Relaxed structures: SnGe2Se2Te

Films of SnGe2Se2Te with (11-20) faces were cut to different thicknesses. Each has the bulk's composition, and bare surfaces. Indices refer to the conventional cell of the ordered crystal (P3m1). The in-plane lattice was held at the bulk's, and all atoms relaxed.

SnGe2Se2Te (P3m1), relaxed in PBE (GPAW):
{"group": "P3m1", "cell": {"a": 4.147, "c": 10.707}, "sites": [["Ge", "1b", "1/3", "2/3", 0.3388], ["Ge", "1c", "2/3", "1/3", 0.6435], ["Se", "1a", 0, 0, 0.5226], ["Se", "1b", "1/3", "2/3", 0.8282], ["Sn", "1a", 0, 0, 0.9713], ["Te", "1c", "2/3", "1/3", 0.1957]]}

The (11-20) surface of SnGe2Se2Te (P3m1), 4.1 Å film, relaxed in PBE (GPAW):
12
Lattice="10.7087 0 0 0 7.1823 0 0 0 15.0746" pbc="T T F"
Te 8.718 6.077 6.519
Sn 0.169 3.465 6.609
Ge 7.056 1.155 6.743
Ge 3.723 5.854 6.682
Se 1.884 1.283 6.798
Se 5.222 3.713 6.78
Se 5.222 0.122 8.294
Ge 7.056 4.746 8.332
Se 1.884 4.874 8.277
Ge 3.723 2.262 8.393
Sn 0.169 7.057 8.466
Te 8.718 2.486 8.556

The (11-20) surface of SnGe2Se2Te (P3m1), 6.2 Å film, relaxed in PBE (GPAW):
18
Lattice="10.7087 0 0 0 7.1823 0 0 0 17.1492" pbc="T T F"
Te 8.571 6.09 6.445
Sn 0.378 3.462 6.492
Se 1.776 1.312 6.634
Se 5.14 3.754 6.703
Ge 7.144 1.013 6.775
Ge 3.814 5.703 6.753
Se 5.296 0.035 8.575
Sn 0.066 0.066 8.575
Ge 3.53 2.425 8.575
Te 8.904 2.574 8.575
Se 1.93 4.818 8.575
Ge 6.945 4.875 8.575
Ge 7.144 1.013 10.374
Se 5.14 3.754 10.446
Ge 3.814 5.703 10.396
Se 1.776 1.312 10.515
Sn 0.378 3.462 10.658
Te 8.571 6.09 10.704

The (11-20) surface of SnGe2Se2Te (P3m1), 8.3 Å film, relaxed in PBE (GPAW):
24
Lattice="10.7087 0 0 0 7.1823 0 0 0 19.2239" pbc="T T F"
Te 8.656 6.055 6.348
Sn 0.273 3.495 6.535
Se 1.92 1.31 6.575
Ge 7.027 1.078 6.686
Se 5.191 3.708 6.672
Ge 3.739 5.809 6.762
Ge 7.056 4.778 8.248
Ge 3.676 2.295 8.286
Sn 0.148 7.128 8.281
Se 5.246 0.099 8.364
Te 8.75 2.491 8.426
Se 1.86 4.848 8.404
Se 1.86 1.257 10.82
Te 8.75 6.082 10.798
Sn 0.148 3.537 10.943
Se 5.246 3.691 10.86
Ge 3.676 5.886 10.938
Ge 7.056 1.187 10.976
Ge 3.739 2.218 12.462
Ge 7.027 4.669 12.538
Se 5.191 0.117 12.551
Se 1.92 4.902 12.649
Sn 0.273 7.086 12.689
Te 8.656 2.464 12.876
